Relaxed structures: Bi3SbSeTe5

Hydrostatic pressure was applied to Bi3SbSeTe5. The atoms and the lattice relaxed at each pressure.

Bi3SbSeTe5 (R3m), relaxed in LDA (SIESTA):
{"group": "R3m", "cell": {"a": 4.303, "c": 58.682}, "sites": [["Bi", "3a", 0, 0, 0.202], ["Bi", "3a", 0, 0, 0.2965], ["Bi", "3a", 0, 0, 0.6994], ["Sb", "3a", 0, 0, 0.8007], ["Se", "3a", 0, 0, 0.6041], ["Te", "3a", 0, 0, 0.105], ["Te", "3a", 0, 0, 0.3962], ["Te", "3a", 0, 0, 0.4999], ["Te", "3a", 0, 0, 0.8987], ["Te", "3a", 0, 0, 0.9974]]}

Bi3SbSeTe5 (R3m), at 0.5 GPa, relaxed in HSE06+D3 (VASP):
{"group": "R3m", "cell": {"a": 4.292, "c": 60.844}, "sites": [["Bi", "3a", 0, 0, 0.2004], ["Bi", "3a", 0, 0, 0.2978], ["Bi", "3a", 0, 0, 0.6988], ["Sb", "3a", 0, 0, 0.8013], ["Se", "3a", 0, 0, 0.6073], ["Te", "3a", 0, 0, 0.1073], ["Te", "3a", 0, 0, 0.3941], ["Te", "3a", 0, 0, 0.4995], ["Te", "3a", 0, 0, 0.8955], ["Te", "3a", 0, 0, 0.9981]]}

Bi3SbSeTe5 (R3m), at 0.5 GPa, relaxed in rev-vdW-DF2 (VASP):
{"group": "R3m", "cell": {"a": 4.342, "c": 60.118}, "sites": [["Bi", "3a", 0, 0, 0.3009], ["Bi", "3a", 0, 0, 0.7031], ["Bi", "3a", 0, 0, 0.7986], ["Sb", "3a", 0, 0, 0.199], ["Se", "3a", 0, 0, 0.3946], ["Te", "3a", 0, 0, 0.0023], ["Te", "3a", 0, 0, 0.1026], ["Te", "3a", 0, 0, 0.5001], ["Te", "3a", 0, 0, 0.6048], ["Te", "3a", 0, 0, 0.8941]]}

Bi3SbSeTe5 (R3m), at 0.5 GPa, relaxed in r2SCAN+D3(BJ) (VASP):
{"group": "R3m", "cell": {"a": 4.311, "c": 61.105}, "sites": [["Bi", "3a", 0, 0, 0.2007], ["Bi", "3a", 0, 0, 0.2975], ["Bi", "3a", 0, 0, 0.6985], ["Sb", "3a", 0, 0, 0.8016], ["Se", "3a", 0, 0, 0.607], ["Te", "3a", 0, 0, 0.1074], ["Te", "3a", 0, 0, 0.3938], ["Te", "3a", 0, 0, 0.4998], ["Te", "3a", 0, 0, 0.8959], ["Te", "3a", 0, 0, 0.9978]]}

Bi3SbSeTe5 (R3m), at 0.5 GPa, relaxed in LDA (SIESTA):
{"group": "R3m", "cell": {"a": 4.291, "c": 58.474}, "sites": [["Bi", "3a", 0, 0, 0.2021], ["Bi", "3a", 0, 0, 0.2964], ["Bi", "3a", 0, 0, 0.6994], ["Sb", "3a", 0, 0, 0.8007], ["Se", "3a", 0, 0, 0.6039], ["Te", "3a", 0, 0, 0.1048], ["Te", "3a", 0, 0, 0.3964], ["Te", "3a", 0, 0, 0.4999], ["Te", "3a", 0, 0, 0.8988], ["Te", "3a", 0, 0, 0.9974]]}

Bi3SbSeTe5 (R3m), at 1 GPa, relaxed in HSE06+D3 (VASP):
{"group": "R3m", "cell": {"a": 4.28, "c": 60.268}, "sites": [["Bi", "3a", 0, 0, 0.301], ["Bi", "3a", 0, 0, 0.7025], ["Bi", "3a", 0, 0, 0.7993], ["Sb", "3a", 0, 0, 0.1989], ["Se", "3a", 0, 0, 0.3933], ["Te", "3a", 0, 0, 0.002], ["Te", "3a", 0, 0, 0.1039], ["Te", "3a", 0, 0, 0.5005], ["Te", "3a", 0, 0, 0.6054], ["Te", "3a", 0, 0, 0.8932]]}

Bi3SbSeTe5 (R3m), at 1 GPa, relaxed in rev-vdW-DF2 (VASP):
{"group": "R3m", "cell": {"a": 4.328, "c": 59.767}, "sites": [["Bi", "3a", 0, 0, 0.3008], ["Bi", "3a", 0, 0, 0.7032], ["Bi", "3a", 0, 0, 0.7984], ["Sb", "3a", 0, 0, 0.1991], ["Se", "3a", 0, 0, 0.3949], ["Te", "3a", 0, 0, 0.0024], ["Te", "3a", 0, 0, 0.1023], ["Te", "3a", 0, 0, 0.5001], ["Te", "3a", 0, 0, 0.6044], ["Te", "3a", 0, 0, 0.8944]]}

Bi3SbSeTe5 (R3m), at 1 GPa, relaxed in r2SCAN+D3(BJ) (VASP):
{"group": "R3m", "cell": {"a": 4.299, "c": 60.608}, "sites": [["Bi", "3a", 0, 0, 0.2009], ["Bi", "3a", 0, 0, 0.2973], ["Bi", "3a", 0, 0, 0.6987], ["Sb", "3a", 0, 0, 0.8014], ["Se", "3a", 0, 0, 0.6065], ["Te", "3a", 0, 0, 0.107], ["Te", "3a", 0, 0, 0.3943], ["Te", "3a", 0, 0, 0.4998], ["Te", "3a", 0, 0, 0.8963], ["Te", "3a", 0, 0, 0.9977]]}

Bi3SbSeTe5 (R3m), at 1 GPa, relaxed in LDA (SIESTA):
{"group": "R3m", "cell": {"a": 4.278, "c": 58.297}, "sites": [["Bi", "3a", 0, 0, 0.2021], ["Bi", "3a", 0, 0, 0.2964], ["Bi", "3a", 0, 0, 0.6995], ["Sb", "3a", 0, 0, 0.8007], ["Se", "3a", 0, 0, 0.6038], ["Te", "3a", 0, 0, 0.1047], ["Te", "3a", 0, 0, 0.3965], ["Te", "3a", 0, 0, 0.4999], ["Te", "3a", 0, 0, 0.899], ["Te", "3a", 0, 0, 0.9974]]}

Bi3SbSeTe5 (R3m), at 2 GPa, relaxed in HSE06+D3 (VASP):
{"group": "R3m", "cell": {"a": 4.256, "c": 59.488}, "sites": [["Bi", "3a", 0, 0, 0.3008], ["Bi", "3a", 0, 0, 0.7029], ["Bi", "3a", 0, 0, 0.7989], ["Sb", "3a", 0, 0, 0.1991], ["Se", "3a", 0, 0, 0.3941], ["Te", "3a", 0, 0, 0.0022], ["Te", "3a", 0, 0, 0.1031], ["Te", "3a", 0, 0, 0.5005], ["Te", "3a", 0, 0, 0.6048], ["Te", "3a", 0, 0, 0.8938]]}

Bi3SbSeTe5 (R3m), at 2 GPa, relaxed in rev-vdW-DF2 (VASP):
{"group": "R3m", "cell": {"a": 4.301, "c": 59.218}, "sites": [["Bi", "3a", 0, 0, 0.3007], ["Bi", "3a", 0, 0, 0.7034], ["Bi", "3a", 0, 0, 0.7982], ["Sb", "3a", 0, 0, 0.1993], ["Se", "3a", 0, 0, 0.3954], ["Te", "3a", 0, 0, 0.0024], ["Te", "3a", 0, 0, 0.1018], ["Te", "3a", 0, 0, 0.5001], ["Te", "3a", 0, 0, 0.604], ["Te", "3a", 0, 0, 0.8948]]}

Bi3SbSeTe5 (R3m), at 2 GPa, relaxed in r2SCAN+D3(BJ) (VASP):
{"group": "R3m", "cell": {"a": 4.275, "c": 59.851}, "sites": [["Bi", "3a", 0, 0, 0.2012], ["Bi", "3a", 0, 0, 0.2971], ["Bi", "3a", 0, 0, 0.6989], ["Sb", "3a", 0, 0, 0.8012], ["Se", "3a", 0, 0, 0.6059], ["Te", "3a", 0, 0, 0.1064], ["Te", "3a", 0, 0, 0.395], ["Te", "3a", 0, 0, 0.4998], ["Te", "3a", 0, 0, 0.897], ["Te", "3a", 0, 0, 0.9977]]}

Bi3SbSeTe5 (R3m), at 2 GPa, relaxed in LDA (SIESTA):
{"group": "R3m", "cell": {"a": 4.254, "c": 57.97}, "sites": [["Bi", "3a", 0, 0, 0.2022], ["Bi", "3a", 0, 0, 0.2963], ["Bi", "3a", 0, 0, 0.6995], ["Sb", "3a", 0, 0, 0.8006], ["Se", "3a", 0, 0, 0.6035], ["Te", "3a", 0, 0, 0.1045], ["Te", "3a", 0, 0, 0.3968], ["Te", "3a", 0, 0, 0.4999], ["Te", "3a", 0, 0, 0.8993], ["Te", "3a", 0, 0, 0.9974]]}
